Cubic LiAg3O2 from first principles

This crystal was built from Li2O (Fm-3m) by replacing 75% of the Li by Na in an ordered pattern, then replacing Na by Ag.

How was it computed?
VASP relaxed the cell in r2SCAN, with PBE PAW potentials (Li_sv, O, Ag), a 520 eV cutoff, Gaussian smearing of 0.1 eV. That geometry also served for PBEsol+D3(BJ) (GPAW). A copy was also relaxed with PBEsol (VASP) and the machine-learned potential MACE-MPA-0.

Computing times, on virtual CPUs of a shared Intel Xeon server
Method | k-points | One run
r2SCAN (VASP) | 6×6×6 | not given
PBEsol (VASP) | 6×6×6 | not given
PBEsol+D3(BJ) (GPAW) | 6×6×6 | 4.5 min on 2 CPUs
r2SCAN+rVV10 (VASP) | 6×6×6 | not given
HSE06 (VASP) | 3×3×3 | not given
MACE-MPA-0 | n/a | under 1 s on 1 CPU
One run is the wall time to compute the 12-atom cell from scratch, at fixed geometry with those k-points, plus any analysis of its bands, orbitals and charges, which differs between methods.

A machine-learned potential finds that this structure, once disturbed, distorts and gains at least 224 meV per atom. The density of states is a broadened average over interpolated bands, and can be 20% or more from the value at the Fermi level itself.

Where are the atoms?
The crystal is cubic (Pn-3m). Its primitive cell in fractional coordinates:
a, b, c = 5.574, 5.574, 5.574 Å; α, β, γ = 90°, 90°, 90°
Ag 0.25 0.75 0.25
Ag 0.25 0.25 0.75
Ag 0.75 0.75 0.75
Ag 0.75 0.25 0.75
Ag 0.75 0.75 0.25
Ag 0.25 0.25 0.25
Li 0.75 0.25 0.25
Li 0.25 0.75 0.75
O 0 0 0
O 0 0.5 0.5
O 0.5 0 0.5
O 0.5 0.5 0

What is known of its stability?
At 0 K, MACE-MPA-0 finds it unstable, with imaginary vibration at the zone centre (down to 146i cm⁻¹).

What does the calculation predict?
Property | r2SCAN | PBEsol | MACE-MPA-0 | PBEsol+D3(BJ)
Formation energy (eV/atom) | −0.310 | −0.215 | −0.341 | n/a
Volume per atom (Å³) | 14.43 | 14.09 | 15.00 | n/a
Density of states within 0.4 eV of E_F (states/eV per atom) | 0.48 | 0.54 | n/a | 0.54

It has no band gap in r2SCAN, and the states at the Fermi level are mainly Ag d and O p.